Relaxed structures: In3Ga2Sb5

Films of In3Ga2Sb5 with (100) faces were cut to different thicknesses. Each has the bulk's composition, and bare surfaces. Indices refer to the conventional cell of the ordered crystal (I-4m2). On the cubic axes of the simpler crystal in which Ga and In aren't told apart, (100) is of the type {110}. The in-plane lattice was held at the bulk's, and all atoms relaxed.

The (100) surface of In3Ga2Sb5 (I-4m2), 4.5 Å film, relaxed in r2SCAN:
20
Lattice="4.515 0 0 0 31.9981 0 0 0 15.2439" pbc="T T F"
Sb 0.001 7.877 6.044
Sb 0.001 1.443 6.145
Sb 0.001 27.042 6.073
Sb 0.001 13.975 6.342
Sb 0.001 20.455 6.366
In 2.258 6.659 7.173
In 2.258 0.226 7.262
In 2.259 25.896 7.28
Ga 2.258 12.99 7.43
Ga 2.258 19.428 7.406
Ga 0.001 3.429 7.838
Ga 0.001 28.989 7.814
In 0.001 9.897 7.964
In 0.001 16.225 7.982
In 0.001 22.658 8.071
Sb 2.258 4.456 8.878
Sb 2.259 29.974 8.902
Sb 2.258 17.443 9.099
Sb 2.258 11.043 9.171
Sb 2.259 23.876 9.2

The (100) surface of In3Ga2Sb5 (I-4m2), 4.5 Å film, relaxed in PBEsol:
20
Lattice="4.4967 0 0 0 31.78 0 0 0 15.2439" pbc="T T F"
Sb 0.001 7.836 6.04
Sb 0.001 26.852 6.053
Sb 0.001 1.415 6.153
Sb 0.001 13.859 6.329
Sb 0.001 20.323 6.369
In 2.249 6.631 7.179
In 2.249 0.216 7.284
In 2.25 25.732 7.281
Ga 2.249 12.897 7.438
Ga 2.249 19.303 7.415
Ga 0.001 3.413 7.829
Ga 0.001 28.787 7.806
In 0 9.842 7.963
In 0.001 16.106 7.96
In 0.001 22.521 8.065
Sb 2.249 4.433 8.875
Sb 2.25 29.749 8.915
Sb 2.249 17.305 9.091
Sb 2.249 10.962 9.191
Sb 2.25 23.726 9.204

The (100) surface of In3Ga2Sb5 (I-4m2), 6.7 Å film, relaxed in r2SCAN:
30
Lattice="4.515 0 0 0 31.9981 0 0 0 17.4879" pbc="T T F"
Sb 0.002 8.088 6.15
Sb 0.001 14.303 6.207
Sb 0.001 20.61 6.208
Sb 0.001 1.789 6.284
Sb 0.002 27.412 6.283
In 2.258 0.266 6.923
In 2.259 6.611 6.886
In 2.259 25.888 6.919
Ga 2.259 13.061 6.956
Ga 2.259 19.369 6.956
Ga 0.001 2.912 8.744
Sb 2.259 4.466 8.744
In 0.001 9.341 8.744
Sb 2.259 11.098 8.744
In 0.001 15.655 8.744
Sb 2.259 17.405 8.744
In 0.001 21.969 8.744
Sb 2.259 23.718 8.744
Ga 0.001 28.532 8.744
Sb 2.259 30.085 8.744
Ga 2.259 13.061 10.532
Ga 2.259 19.369 10.531
In 2.259 0.266 10.565
In 2.258 6.611 10.602
In 2.258 25.888 10.569
Sb 0.002 1.789 11.204
Sb 0.001 27.412 11.205
Sb 0.001 8.088 11.338
Sb 0.001 14.303 11.281
Sb 0.001 20.61 11.28

The (100) surface of In3Ga2Sb5 (I-4m2), 6.7 Å film, relaxed in PBEsol:
30
Lattice="4.4967 0 0 0 31.78 0 0 0 17.4879" pbc="T T F"
Sb 0.001 8.038 6.157
Sb 0.001 14.218 6.211
Sb 0.001 20.486 6.212
Sb 4.496 1.783 6.284
Sb 0.003 27.234 6.284
In 2.247 0.269 6.945
In 2.25 6.571 6.915
In 2.251 25.719 6.942
Ga 2.25 12.981 6.975
Ga 2.249 19.249 6.974
Ga 0.001 2.866 8.744
Sb 2.25 4.417 8.744
In 0.001 9.255 8.744
Sb 2.25 11.007 8.744
In 0.001 15.531 8.744
Sb 2.25 17.275 8.744
In 0.001 21.803 8.744
Sb 2.25 23.546 8.744
Ga 0.001 28.316 8.744
Sb 2.25 29.867 8.744
In 2.252 0.269 10.543
Ga 2.249 12.981 10.512
Ga 2.25 19.249 10.514
In 2.248 25.719 10.546
In 2.249 6.571 10.573
Sb 0.004 1.783 11.204
Sb 4.496 27.234 11.204
Sb 0.001 8.038 11.331
Sb 0.001 14.218 11.276
Sb 0.002 20.486 11.276

The (100) surface of In3Ga2Sb5 (I-4m2), 9.0 Å film, relaxed in r2SCAN:
40
Lattice="4.515 0 0 0 31.9981 0 0 0 19.7318" pbc="T T F"
Sb 0.001 8.11 6.135
Sb 0.002 1.801 6.207
Sb 0.002 20.546 6.158
Sb 0.002 27.405 6.175
Sb 0.001 14.296 6.259
In 2.259 0.347 6.995
In 2.259 6.705 7.019
In 2.259 25.966 6.987
Ga 2.259 13.135 7.138
Ga 2.259 19.407 7.061
In 0.002 22.105 8.546
Ga 0.002 28.652 8.535
Ga 0.002 3.031 8.574
In 0.001 9.486 8.626
In 0.002 15.816 8.672
Sb 2.259 30.143 8.721
Sb 2.259 4.523 8.789
Sb 2.259 23.803 8.758
Sb 2.259 11.186 8.925
Sb 2.259 17.52 8.908
Sb 0.002 1.521 10.824
Sb 0.002 27.185 10.806
Sb 0.002 20.522 10.943
Sb 0.001 7.803 10.974
Sb 0.002 14.144 11.011
In 2.259 25.485 11.106
In 2.259 31.815 11.059
In 2.259 6.106 11.186
Ga 2.259 12.653 11.197
Ga 2.259 19.03 11.157
Ga 0.002 29.134 12.594
Ga 0.001 3.408 12.671
In 0.002 9.967 12.745
In 0.001 16.346 12.736
In 0.002 22.704 12.712
Sb 2.259 17.8 13.525
Sb 2.259 30.295 13.473
Sb 2.259 4.547 13.574
Sb 2.259 11.406 13.557
Sb 2.259 24.109 13.597

The (100) surface of In3Ga2Sb5 (I-4m2), 9.0 Å film, relaxed in PBEsol:
40
Lattice="4.4967 0 0 0 31.78 0 0 0 19.7318" pbc="T T F"
Sb 0.001 8.042 6.135
Sb 0.002 1.778 6.221
Sb 0.001 20.428 6.16
Sb 0.002 27.22 6.195
Sb 0.001 14.209 6.251
In 2.25 0.347 7.048
In 2.25 25.799 7.038
In 2.25 6.661 7.054
Ga 2.25 13.06 7.147
Ga 2.25 19.298 7.078
Ga 0.002 3 8.579
In 0.001 9.415 8.61
In 0.002 21.951 8.551
Ga 0.002 28.448 8.553
In 0.001 15.709 8.659
Sb 2.25 4.48 8.807
Sb 2.25 23.635 8.789
Sb 2.25 29.928 8.757
Sb 2.25 11.102 8.919
Sb 2.25 17.401 8.908
Sb 0.002 1.511 10.824
Sb 0.002 26.992 10.813
Sb 0.001 7.745 10.942
Sb 0.002 20.37 10.925
Sb 0.001 14.038 10.974
In 2.25 25.305 11.122
In 2.25 31.599 11.072
In 2.25 6.061 11.181
Ga 2.25 12.558 11.179
Ga 2.25 18.89 11.153
Ga 0.002 28.95 12.585
Ga 0.002 3.408 12.654
In 0.001 9.909 12.694
In 0.001 16.237 12.684
In 0.002 22.551 12.678
Sb 2.25 11.33 13.536
Sb 2.25 17.668 13.511
Sb 2.25 30.099 13.481
Sb 2.25 4.538 13.572
Sb 2.25 23.932 13.597
